Relaxed structures from a DFT study of P on Hf's site in HfO2 (P21/c); P relaxed off the site

They can include metastable forms, forms that only their symmetry keeps from distorting, and reference structures, such as a clean host or a free molecule. Many lattices were held, and may come from another functional.

A supercell with the defect (23 Hf, 48 O and 1 P atoms, charge +1), relaxed in r2SCAN:
72
Lattice="5.95 -5.1583 -5.2013 5.95 5.1583 -5.2013 9.3195 0 5.1823" pbc="T T T"
P 13.457 0.183 -8.929
O 10.999 1.427 -7.795
O 11.529 -1.492 -7.539
O 13.385 0.656 -7.41
O 8.372 0.819 -6.965
Hf 10.153 -0.232 -6.728
Hf 15.338 -0.231 -6.69
Hf 7.335 2.342 -6.316
O 14.074 -1.679 -6.061
O 9.018 3.418 -6.005
O 8.929 -1.736 -5.918
O 15.867 1.233 -5.351
O 10.785 1.219 -5.269
O 6.204 -1.178 -5.116
O 16.408 -1.245 -5.119
O 11.286 -1.277 -5.025
O 13.158 1.562 -4.605
O 6.496 4.524 -4.534
O 7.941 -3.662 -4.429
O 8.014 1.797 -4.352
Hf 14.815 -2.36 -4.166
Hf 9.802 2.7 -4.158
Hf 9.754 -2.329 -4.114
Hf 14.745 2.772 -4.15
Hf 4.635 2.826 -4.006
Hf 6.847 0.229 -3.7
Hf 11.953 0.197 -3.682
Hf 17.01 0.231 -3.703
O 8.75 4.43 -3.532
O 8.553 -0.878 -3.414
O 13.642 -0.9 -3.387
O 18.657 -0.891 -3.37
O 15.455 1.349 -2.763
O 10.312 -3.822 -2.724
O 5.284 1.248 -2.724
O 10.409 1.321 -2.704
O 5.814 -1.317 -2.535
O 10.854 -1.311 -2.472
O 15.926 -1.328 -2.532
O 10.873 3.828 -2.483
O 12.614 -4.256 -1.866
O 12.77 0.995 -1.883
O 2.499 0.887 -1.812
O 7.6 0.859 -1.798
Hf 4.2 -0.231 -1.556
Hf 9.279 -0.226 -1.515
Hf 14.398 -0.188 -1.522
Hf 6.333 -2.818 -1.18
Hf 16.541 -2.776 -1.173
Hf 11.499 -2.751 -1.074
Hf 6.401 2.324 -1.079
Hf 11.584 2.378 -1.065
O 8.125 -1.809 -0.903
O 13.115 -1.568 -0.783
O 13.389 3.543 -0.698
O 14.861 -3.648 -0.369
O 10.016 1.261 -0.163
O 4.832 1.224 -0.107
O 15.071 1.389 -0.121
O 5.389 -1.308 0.066
O 10.352 -1.27 0.157
O 12.221 -3.446 0.774
O 7.172 1.691 0.79
O 12.295 1.719 0.801
Hf 13.979 -2.403 1.064
Hf 5.954 0.218 1.477
Hf 11.093 0.199 1.504
O 7.651 -0.893 1.78
O 12.763 -0.902 1.802
O 9.528 1.33 2.377
O 9.972 -1.276 2.847
Hf 8.401 -0.069 3.641

A supercell with the defect (47 Hf, 96 O and 1 P atoms, charge +1), relaxed in r2SCAN:
144
Lattice="-4.2297 10.3166 -5.1886 -4.2297 -10.3166 -5.1886 -6.8102 0 10.3962" pbc="T T T"
O -8.838 -1.482 -7.525
O -6.981 0.667 -7.378
O -6.824 -4.254 -7.004
Hf -10.212 -0.19 -6.705
Hf -8.099 2.364 -6.326
Hf -8.026 -2.805 -6.242
O -6.286 3.369 -6.088
O -6.293 -1.673 -6.022
O -4.639 -8.815 -5.518
O -4.48 -3.889 -5.302
O -4.478 1.241 -5.329
O -4.427 6.514 -5.289
O -9.579 1.244 -5.242
O -9.077 -1.253 -5.017
O -7.2 1.579 -4.566
O -7.249 -3.436 -4.364
O -7.241 6.914 -4.328
Hf -5.583 2.782 -4.158
Hf -5.543 -7.553 -4.107
Hf -10.64 -2.355 -4.097
Hf -5.543 -2.371 -4.094
Hf -5.564 7.99 -3.987
Hf -8.418 -4.948 -3.673
Hf -3.357 -4.941 -3.676
Hf -8.427 0.201 -3.673
Hf -3.353 0.236 -3.678
Hf -8.443 5.375 -3.668
Hf -3.354 5.391 -3.674
O -6.706 -6.004 -3.39
O -11.815 -0.867 -3.367
O -6.702 -0.882 -3.382
O -6.759 4.249 -3.426
O -9.986 -3.831 -2.692
O -4.879 -3.796 -2.686
O -9.994 1.325 -2.684
O -4.935 1.335 -2.739
O -4.929 6.408 -2.713
O -5.115 -8.852 -2.583
O -4.378 -6.429 -2.494
O -9.504 -1.322 -2.455
O -4.366 -1.312 -2.461
O -9.508 3.827 -2.483
O -4.429 3.83 -2.513
O -7.682 -4.286 -1.779
O -2.569 -4.259 -1.763
O -12.792 0.881 -1.779
O -7.668 0.89 -1.819
O -2.65 0.892 -1.813
O -7.702 6.017 -1.789
Hf -5.975 -5.365 -1.522
Hf -11.073 -0.202 -1.507
Hf -5.96 -0.208 -1.515
Hf -5.985 4.938 -1.523
Hf -8.835 -2.78 -1.081
Hf -8.859 2.352 -1.085
Hf -3.798 2.408 -1.081
Hf -8.863 7.526 -1.059
Hf -3.709 -2.754 -1.041
O -7.154 -6.857 -0.784
O -12.205 -1.732 -0.796
O -7.135 -1.703 -0.789
O -7.167 3.441 -0.809
O -2.136 3.533 -0.803
O -7.183 8.618 -0.763
O -1.872 -1.655 -0.702
O -10.422 -3.899 -0.105
O -5.279 -3.9 -0.108
O -10.446 1.253 -0.086
O -5.36 1.262 -0.122
O -10.432 6.396 -0.096
O -5.344 6.403 -0.103
O -9.938 -6.39 0.105
O -4.828 -6.441 0.088
O -9.91 -1.252 0.134
O -4.826 -1.243 0.123
O -9.944 3.892 0.124
O -4.867 3.918 0.102
O -14.727 -0.622 0.68
O -8.131 -8.598 0.816
O -13.207 -3.367 0.845
O -8.114 -3.449 0.818
O -13.27 1.503 0.798
O -8.138 1.711 0.808
O -3.071 1.743 0.801
O -8.128 6.873 0.827
Hf -6.413 -7.536 1.085
Hf -11.418 -2.441 1.053
Hf -6.401 -2.359 1.097
Hf -11.46 2.818 1.098
Hf -6.415 2.792 1.073
Hf -9.272 -4.957 1.527
P -13.723 0.192 1.5
Hf -9.289 0.217 1.525
Hf -4.221 0.243 1.526
Hf -9.288 5.373 1.502
O -12.489 -0.729 1.696
O -7.594 -6.05 1.83
O -7.595 -0.871 1.808
O -2.541 -0.839 1.808
O -12.678 4.271 1.809
O -7.576 4.296 1.79
O -10.829 -3.841 2.491
O -5.784 -3.846 2.488
O -10.892 1.335 2.504
O -5.81 1.336 2.48
O -10.837 6.477 2.493
O -10.386 -6.488 2.695
O -10.391 -1.344 2.746
O -5.304 -1.335 2.732
O -10.358 3.832 2.696
O -5.263 3.827 2.696
O -10.39 9.01 2.869
O -8.554 -4.319 3.429
O -8.585 0.85 3.419
O -3.529 0.844 3.425
O -8.537 6.006 3.408
Hf -11.955 -5.365 3.694
Hf -6.848 -5.391 3.697
Hf -11.851 -0.245 3.744
Hf -6.846 -0.214 3.696
Hf -6.801 4.933 3.657
Hf -11.937 4.951 3.686
Hf -9.79 -7.935 4.061
Hf -9.699 -2.817 4.14
Hf -9.718 2.379 4.11
Hf -4.632 2.362 4.109
Hf -9.645 7.474 4.094
O -8.011 -1.718 4.418
O -8.007 3.446 4.364
O -8.043 -6.899 4.462
O -6.202 1.258 5.067
O -10.775 -6.373 5.307
O -10.787 -1.246 5.323
O -10.836 3.942 5.291
O -5.726 -1.259 5.364
O -8.98 -3.432 6.032
O -9.009 1.754 6.002
Hf -7.279 2.814 6.249
Hf -7.282 -2.347 6.326
Hf -5.05 0.222 6.713
O -8.43 -0.818 7.004
O -8.44 4.325 6.967
O -6.612 1.337 7.613
Hf -7.729 -0.069 8.875

A supercell with the defect (23 Hf, 48 O and 1 P atoms, charge +1), relaxed in HSE06:
72
Lattice="5.9533 -5.1465 -5.1997 5.9533 5.1465 -5.1997 9.3196 0 5.1751" pbc="T T T"
P 13.462 0.19 -8.924
O 10.998 1.434 -7.788
O 11.511 -1.485 -7.533
O 13.39 0.671 -7.416
O 8.373 0.832 -6.976
Hf 10.145 -0.222 -6.728
Hf 15.335 -0.221 -6.691
Hf 7.334 2.343 -6.317
O 14.066 -1.658 -6.052
O 9.009 3.426 -5.995
O 8.918 -1.716 -5.907
O 15.87 1.241 -5.355
O 10.788 1.226 -5.268
O 6.191 -1.168 -5.114
O 16.398 -1.235 -5.122
O 11.275 -1.266 -5.023
O 13.157 1.56 -4.614
O 6.494 4.525 -4.515
O 7.947 -3.655 -4.437
O 8.02 1.785 -4.369
Hf 14.808 -2.346 -4.171
Hf 9.796 2.7 -4.163
Hf 14.738 2.773 -4.156
Hf 9.748 -2.315 -4.116
Hf 4.623 2.826 -4.003
Hf 6.843 0.236 -3.699
Hf 11.95 0.205 -3.682
Hf 17.007 0.238 -3.706
O 8.743 4.421 -3.522
O 8.541 -0.88 -3.402
O 13.632 -0.897 -3.379
O 18.645 -0.891 -3.366
O 15.457 1.353 -2.769
O 10.312 -3.808 -2.727
O 5.283 1.251 -2.725
O 10.412 1.325 -2.707
O 5.8 -1.303 -2.536
O 10.841 -1.299 -2.474
O 15.914 -1.315 -2.536
O 10.863 3.829 -2.483
O 12.611 -4.229 -1.881
O 12.77 1.009 -1.895
O 2.497 0.904 -1.824
O 7.601 0.879 -1.813
Hf 4.191 -0.222 -1.562
Hf 9.27 -0.217 -1.52
Hf 14.39 -0.18 -1.528
Hf 6.323 -2.802 -1.179
Hf 16.536 -2.76 -1.179
Hf 11.494 -2.735 -1.075
Hf 6.394 2.328 -1.079
Hf 11.579 2.38 -1.069
O 8.109 -1.785 -0.893
O 13.105 -1.55 -0.778
O 13.382 3.551 -0.694
O 14.862 -3.632 -0.379
O 10.016 1.268 -0.168
O 4.832 1.23 -0.11
O 15.074 1.398 -0.127
O 5.374 -1.299 0.063
O 10.339 -1.26 0.152
O 12.221 -3.439 0.758
O 7.17 1.686 0.776
O 12.294 1.713 0.784
Hf 13.971 -2.39 1.055
Hf 5.945 0.226 1.474
Hf 11.086 0.207 1.499
O 7.637 -0.889 1.783
O 12.749 -0.901 1.804
O 9.526 1.335 2.37
O 9.958 -1.263 2.842
Hf 8.388 -0.059 3.625

A supercell with the defect (23 Hf, 48 O and 1 P atoms, charge +1), relaxed in PBEsol:
72
Lattice="5.9388 -5.1564 -5.1834 5.9388 5.1564 -5.1834 9.2859 0 5.1461" pbc="T T T"
P 13.399 0.196 -8.904
O 10.975 1.43 -7.773
O 11.519 -1.473 -7.534
O 13.345 0.659 -7.368
O 8.346 0.812 -6.929
Hf 10.133 -0.229 -6.71
Hf 15.294 -0.226 -6.678
Hf 7.306 2.338 -6.294
O 14.038 -1.685 -6.06
O 8.996 3.407 -6.002
O 8.909 -1.738 -5.917
O 10.751 1.227 -5.253
O 15.809 1.239 -5.332
O 6.193 -1.175 -5.105
O 16.366 -1.235 -5.123
O 11.254 -1.264 -5.028
O 13.109 1.596 -4.575
O 6.455 4.526 -4.559
O 7.902 -3.63 -4.41
O 7.978 1.819 -4.33
Hf 14.774 -2.346 -4.167
Hf 9.773 2.713 -4.15
Hf 9.725 -2.317 -4.108
Hf 14.711 2.792 -4.14
Hf 4.624 2.836 -3.998
Hf 6.817 0.242 -3.689
Hf 11.91 0.211 -3.676
Hf 16.951 0.243 -3.705
O 8.717 4.438 -3.533
O 8.529 -0.855 -3.421
O 13.606 -0.874 -3.404
O 18.61 -0.867 -3.393
O 15.399 1.356 -2.755
O 10.273 -3.811 -2.714
O 5.257 1.263 -2.706
O 10.368 1.33 -2.694
O 15.88 -1.321 -2.55
O 5.796 -1.307 -2.535
O 10.822 -1.306 -2.486
O 10.834 3.831 -2.497
O 12.716 0.981 -1.87
O 12.562 -4.272 -1.848
O 2.474 0.874 -1.789
O 7.565 0.854 -1.785
Hf 4.185 -0.227 -1.551
Hf 9.252 -0.223 -1.521
Hf 14.355 -0.189 -1.534
Hf 6.307 -2.808 -1.177
Hf 16.479 -2.772 -1.189
Hf 11.451 -2.75 -1.081
Hf 6.37 2.328 -1.081
Hf 11.537 2.381 -1.075
O 8.102 -1.81 -0.917
O 13.076 -1.579 -0.812
O 13.346 3.523 -0.732
O 14.802 -3.638 -0.379
O 9.973 1.267 -0.166
O 4.801 1.234 -0.106
O 15.012 1.381 -0.13
O 5.366 -1.292 0.052
O 10.323 -1.258 0.13
O 12.165 -3.416 0.775
O 7.131 1.717 0.796
O 12.238 1.744 0.801
Hf 13.932 -2.385 1.042
Hf 5.922 0.232 1.466
Hf 11.044 0.213 1.483
O 7.627 -0.863 1.752
O 12.726 -0.872 1.76
O 9.482 1.338 2.363
O 9.934 -1.278 2.799
Hf 8.373 -0.069 3.62
